Computed properties of AlZrTaC3 (Imm2)

This crystal was modelled from TiZrTaC3 (Imm2; itself made from TaC by substitution) by replacing Ti by Al.

The geometry is from PBE (GPAW, 550 eV cutoff) under symmetry constraints. Values from the machine-learned potential PET-OMAD-S follow a separate relaxation.

Computing times, on virtual CPUs of a shared server
Method | k-points | One run
PBE (GPAW) | 13×13×13 | 3.3 min on 8 CPUs
PET-OMAD-S | n/a | under 1 s on 1 CPU
One run is the wall time to compute the 6-atom cell from scratch, at fixed geometry with those k-points, plus any analysis of its bands, orbitals and charges, which differs between methods.

The density of states is a broadened average over interpolated bands, and can be 20% or more from the value at the Fermi level itself. The formation energy's elemental references include diamond-cubic C.

The crystal is orthorhombic (Imm2). Its primitive cell in POSCAR format:
AlZrTaC3
1.0
-3.1928 0 0
0 4.5081 0
1.5964 -2.2541 -4.7685
C Al Zr Ta
3 1 1 1
Direct
0.0067 0.5067 0.0134
0.6593 0.1593 0.3187
0.3297 0.8297 0.6593
0.0016 0.0016 0.0033
0.3352 0.3352 0.6705
0.6674 0.6674 0.3349

Method | Formation energy (eV/atom) | Volume per atom (Å³) | Bulk modulus (GPa) | Density of states at E_F (states/eV per atom)
PBE | −0.368 | 11.44 | n/a | 0.16
PET-OMAD-S | −0.382 | 11.19 | 245 | n/a

It has no band gap in PBE, and the states at the Fermi level are mainly C p and Ta d.

At 0 K, PET-OMAD-S finds no imaginary vibration in a supercell of 48 atoms.